Relaxed structures: InAlS3

One point defect at a time was put into InAlS3: Al-on-In antisite; Al interstitial. The perfect cell has 30 atoms. Its lattice was held, and the atoms relaxed.

InAlS3 (C2/m), relaxed in r2SCAN+D3(BJ):
{"group": "C2/m", "cell": {"a": 12.746, "b": 3.685, "c": 9.877, "beta": 94.27}, "sites": [["Al", "4i", 0.0837, 0.5, 0.8011], ["In", "4i", 0.152, 0, 0.385], ["S", "4i", 0.0959, 0.5, 0.226], ["S", "4i", 0.1429, 0, 0.9004], ["S", "4i", 0.1471, 0.5, 0.5805]]}

InAlS3 (C2/m), relaxed in rVV10:
{"group": "C2/m", "cell": {"a": 12.881, "b": 3.741, "c": 9.883, "beta": 94.41}, "sites": [["Al", "4i", 0.0852, 0.5, 0.8049], ["In", "4i", 0.151, 0, 0.3823], ["S", "4i", 0.0947, 0.5, 0.2197], ["S", "4i", 0.1452, 0, 0.9046], ["S", "4i", 0.1468, 0.5, 0.5819]]}

InAlS3 (C2/m), relaxed in r2SCAN+D3(BJ)-ATM:
{"group": "C2/m", "cell": {"a": 12.774, "b": 3.686, "c": 9.932, "beta": 94.15}, "sites": [["Al", "4i", 0.0834, 0.5, 0.7998], ["In", "4i", 0.1522, 0, 0.3858], ["S", "4i", 0.0959, 0.5, 0.2279], ["S", "4i", 0.1421, 0, 0.8989], ["S", "4i", 0.1474, 0.5, 0.5805]]}

A neutral Al-on-In antisite in InAlS3 (C2/m), 30-atom cell, relaxed in r2SCAN+D3(BJ):
30
Lattice="-6.3728 -5.5273 0.0225 -6.3728 5.5273 0.0225 0.7008 0 -9.8523" pbc="T T T"
S -7.47 -1.88 -8.863
S -7.47 1.88 -8.863
S -1.218 0 -8.84
Al -6.934 0 -7.864
Al -6.825 -3.717 -7.848
Al -6.825 3.717 -7.848
S -4.658 0 -7.581
S -4.569 -3.869 -7.452
S -4.569 3.869 -7.452
In -3.992 -1.875 -6.076
In -3.992 1.875 -6.076
Al -10.381 0 -5.88
S -8.044 0 -5.757
S -7.839 -3.677 -5.69
S -7.839 3.677 -5.69
S -4.224 -3.769 -4.154
S -4.224 3.769 -4.154
S -4.201 0 -4.146
In -8.062 -1.844 -3.788
In -1.676 0 -3.785
In -8.062 1.844 -3.788
S -7.418 0 -2.254
S -7.443 -3.68 -2.209
S -7.443 3.68 -2.209
Al -5.168 -3.702 -1.963
Al -5.146 0 -1.974
Al -5.168 3.702 -1.963
S -4.47 -1.852 -1.008
S -4.47 1.852 -1.008
S -10.87 0 -0.925

A neutral Al-on-In antisite in InAlS3 (C2/m), 30-atom cell, relaxed in rVV10:
30
Lattice="-6.4404 -5.6115 0.0281 -6.4404 5.6115 0.0281 0.7169 0 -9.857" pbc="T T T"
S -7.566 -1.909 -8.905
S -1.248 0 -8.882
S -7.566 1.909 -8.905
Al -6.907 -3.773 -7.882
Al -7.02 0 -7.898
Al -6.907 3.773 -7.882
S -4.714 0 -7.643
S -4.619 -3.936 -7.502
S -4.619 3.936 -7.502
In -4.039 -1.904 -6.102
In -4.039 1.904 -6.102
Al -10.494 0 -5.901
S -8.133 0 -5.771
S -7.912 -3.734 -5.697
S -7.912 3.734 -5.697
S -4.27 -3.832 -4.146
S -4.25 0 -4.131
S -4.27 3.832 -4.146
In -8.134 -1.872 -3.756
In -1.684 0 -3.754
In -8.134 1.872 -3.756
S -7.484 0 -2.187
S -7.508 -3.735 -2.14
S -7.508 3.735 -2.14
Al -5.203 -3.759 -1.925
Al -5.183 0 -1.931
Al -5.203 3.759 -1.925
S -4.488 -1.882 -0.964
S -4.488 1.882 -0.964
S -10.958 0 -0.875

A neutral Al-on-In antisite in InAlS3 (C2/m), 30-atom cell, relaxed in r2SCAN+D3(BJ)-ATM:
30
Lattice="-6.387 -5.5297 0.0166 -6.387 5.5297 0.0166 0.6931 0 -9.9077" pbc="T T T"
S -7.485 -1.881 -8.905
S -1.219 0 -8.877
S -7.485 1.881 -8.905
Al -6.845 -3.719 -7.887
Al -6.953 0 -7.903
Al -6.845 3.719 -7.887
S -4.677 0 -7.609
S -4.588 -3.87 -7.48
S -4.588 3.87 -7.48
In -4.006 -1.876 -6.105
In -4.006 1.876 -6.105
Al -10.409 0 -5.916
S -8.071 0 -5.798
S -7.866 -3.679 -5.729
S -7.866 3.679 -5.729
S -4.233 -3.772 -4.182
S -4.211 0 -4.174
S -4.233 3.772 -4.182
In -8.084 -1.845 -3.826
In -1.685 0 -3.815
In -8.084 1.845 -3.826
S -7.435 0 -2.293
S -7.461 -3.68 -2.247
S -7.461 3.68 -2.247
Al -5.185 -3.704 -1.991
Al -5.163 0 -2.004
Al -5.185 3.704 -1.991
S -4.488 -1.853 -1.035
S -10.907 0 -0.955
S -4.488 1.853 -1.035

A neutral Al interstitial in InAlS3 (C2/m), 30-atom cell, spin-polarized, relaxed in r2SCAN+D3(BJ):
31
Lattice="-6.3728 -5.5273 0.0225 -6.3728 5.5273 0.0225 0.7008 0 -9.8523" pbc="T T T"
S -7.249 -1.834 -9.227
S -1.124 -0.113 -9.16
S -7.578 1.856 -9.167
Al -4.986 -1.792 -8.94
Al -7.008 -3.825 -8.067
Al -7.153 0.115 -7.954
Al -7.008 3.604 -7.954
S -4.757 -3.601 -7.588
S -4.873 -0.04 -7.502
S -4.774 3.552 -7.41
S -8.019 -3.636 -6.067
S -1.85 -1.874 -6.002
S -8.203 0.033 -5.95
In -4.096 1.919 -5.701
In -4.585 -1.849 -5.566
In -10.934 -0.153 -5.53
In -0.728 -0.026 -4.464
In -7.427 -1.814 -4.178
In -7.791 1.906 -4.068
S -3.891 0.083 -4
S -10.065 -1.893 -3.796
S -10.259 1.891 -3.818
S -7.209 -3.756 -2.571
S -7.128 3.753 -2.559
S -7.237 0.043 -2.471
Al -5.043 0.203 -2.024
Al -5.069 -3.82 -1.912
Al -4.967 3.668 -1.858
S -4.459 -1.792 -0.938
S -10.85 -0.022 -0.702
S -4.473 1.844 -0.722

A neutral Al interstitial in InAlS3 (C2/m), 30-atom cell, spin-polarized, relaxed in rVV10:
31
Lattice="-6.4404 -5.6115 0.0281 -6.4404 5.6115 0.0281 0.7169 0 -9.857" pbc="T T T"
S -7.33 -1.859 -9.288
S -1.149 -0.121 -9.23
S -7.673 1.888 -9.228
Al -5.049 -1.815 -8.953
Al -7.109 -3.886 -8.122
Al -7.259 0.121 -8
Al -7.097 3.657 -8.001
S -4.835 -3.668 -7.633
S -4.959 -0.026 -7.535
S -4.84 3.61 -7.457
S -8.112 -3.69 -6.095
S -1.875 -1.907 -6.032
S -8.303 0.027 -5.973
In -4.156 1.957 -5.7
In -4.67 -1.878 -5.544
In -11.061 -0.147 -5.53
In -0.78 -0.026 -4.44
In -7.476 -1.841 -4.153
In -7.835 1.938 -4.066
S -3.864 0.086 -3.964
S -10.162 -1.914 -3.761
S -10.342 1.898 -3.777
S -7.261 -3.813 -2.503
S -7.191 3.806 -2.498
S -7.265 0.057 -2.427
Al -5.043 0.212 -1.985
Al -5.086 -3.889 -1.863
Al -4.999 3.721 -1.808
S -4.46 -1.821 -0.911
S -4.493 1.877 -0.66
S -10.948 -0.034 -0.625

A neutral Al interstitial in InAlS3 (C2/m), 30-atom cell, spin-polarized, relaxed in r2SCAN+D3(BJ)-ATM:
31
Lattice="-6.387 -5.5297 0.0166 -6.387 5.5297 0.0166 0.6931 0 -9.9077" pbc="T T T"
S -7.272 -1.836 -9.267
S -1.132 -0.115 -9.191
S -7.608 1.855 -9.202
Al -5.006 -1.794 -8.992
Al -7.027 -3.828 -8.105
Al -7.171 0.113 -7.992
Al -7.032 3.603 -7.989
S -4.774 -3.601 -7.634
S -4.889 -0.043 -7.548
S -4.797 3.546 -7.441
S -8.042 -3.64 -6.104
S -1.86 -1.873 -6.028
S -8.226 0.034 -5.988
In -4.106 1.919 -5.73
In -4.594 -1.85 -5.607
In -10.954 -0.154 -5.572
In -0.724 -0.024 -4.499
In -7.448 -1.813 -4.216
In -7.819 1.908 -4.096
S -3.914 0.082 -4.03
S -10.287 1.897 -3.851
S -10.087 -1.892 -3.834
S -7.225 -3.758 -2.611
S -7.138 3.758 -2.597
S -7.258 0.042 -2.503
Al -5.064 0.203 -2.049
Al -5.087 -3.818 -1.939
Al -4.977 3.671 -1.889
S -4.487 -1.792 -0.95
S -4.487 1.846 -0.753
S -10.878 -0.019 -0.737
